Relaxed structures: TaMoCN

In TaMoCN, every N atom was replaced by O, S or As. Each began in the structure of TaMoCN, and the atoms and the lattice relaxed within its symmetry.

TaMoCN (P3m1), relaxed in AM05 (Quantum ESPRESSO):
{"group": "P3m1", "cell": {"a": 2.9, "c": 5.746}, "sites": [["C", "1a", 0, 0, 0.7436], ["Mo", "1b", "1/3", "2/3", 0.5049], ["N", "1c", "2/3", "1/3", 0.2499], ["Ta", "1b", "1/3", "2/3", 0.0015]]}

TaMoCO (P3m1), relaxed in AM05 (Quantum ESPRESSO):
{"group": "P3m1", "cell": {"a": 2.877, "c": 5.959}, "sites": [["C", "1a", 0, 0, 0.7437], ["Mo", "1b", "1/3", "2/3", 0.5245], ["O", "1c", "2/3", "1/3", 0.2387], ["Ta", "1b", "1/3", "2/3", 0.993]]}

TaMoCO (P3m1), relaxed in r2SCAN (our DFT code):
{"group": "P3m1", "cell": {"a": 2.898, "c": 5.996}, "sites": [["C", "1a", 0, 0, 0.7445], ["Mo", "1b", "1/3", "2/3", 0.5264], ["O", "1c", "2/3", "1/3", 0.2364], ["Ta", "1b", "1/3", "2/3", 0.9927]]}

TaMoCS (P3m1), relaxed in AM05 (Quantum ESPRESSO):
{"group": "P3m1", "cell": {"a": 3.04, "c": 6.251}, "sites": [["C", "1a", 0, 0, 0.7439], ["Mo", "1b", "1/3", "2/3", 0.532], ["S", "1c", "2/3", "1/3", 0.2527], ["Ta", "1b", "1/3", "2/3", 0.9714]]}

TaMoCS (P3m1), relaxed in r2SCAN (our DFT code):
{"group": "P3m1", "cell": {"a": 3.079, "c": 6.278}, "sites": [["C", "1a", 0, 0, 0.745], ["Mo", "1b", "1/3", "2/3", 0.5338], ["S", "1c", "2/3", "1/3", 0.2511], ["Ta", "1b", "1/3", "2/3", 0.9701]]}

TaMoCAs (P3m1), relaxed in AM05 (Quantum ESPRESSO):
{"group": "P3m1", "cell": {"a": 3.05, "c": 6.599}, "sites": [["As", "1c", "2/3", "1/3", 0.2587], ["C", "1a", 0, 0, 0.7433], ["Mo", "1b", "1/3", "2/3", 0.5399], ["Ta", "1b", "1/3", "2/3", 0.958]]}

TaMoCAs (P3m1), relaxed in r2SCAN (our DFT code):
{"group": "P3m1", "cell": {"a": 3.091, "c": 6.572}, "sites": [["As", "1c", "2/3", "1/3", 0.2583], ["C", "1a", 0, 0, 0.7446], ["Mo", "1b", "1/3", "2/3", 0.5381], ["Ta", "1b", "1/3", "2/3", 0.9589]]}

TaMoCO (P3m1), held on the lattice of TaMoCN, relaxed in PBEsol (our DFT code):
{"group": "P3m1", "cell": {"a": 2.905, "c": 5.745}, "sites": [["C", "1a", 0, 0, 0.744], ["Mo", "1b", "1/3", "2/3", 0.5196], ["O", "1c", "2/3", "1/3", 0.2429], ["Ta", "1b", "1/3", "2/3", 0.9935]]}

TaMoCO (P3m1), held on the lattice of TaMoCN, relaxed in AM05 (Quantum ESPRESSO):
{"group": "P3m1", "cell": {"a": 2.9, "c": 5.746}, "sites": [["C", "1a", 0, 0, 0.7437], ["Mo", "1b", "1/3", "2/3", 0.5196], ["O", "1c", "2/3", "1/3", 0.2434], ["Ta", "1b", "1/3", "2/3", 0.9933]]}

TaMoCO (P3m1), held on the lattice of TaMoCN, relaxed in r2SCAN (our DFT code):
{"group": "P3m1", "cell": {"a": 2.927, "c": 5.76}, "sites": [["C", "1a", 0, 0, 0.7447], ["Mo", "1b", "1/3", "2/3", 0.521], ["O", "1c", "2/3", "1/3", 0.2418], ["Ta", "1b", "1/3", "2/3", 0.9925]]}
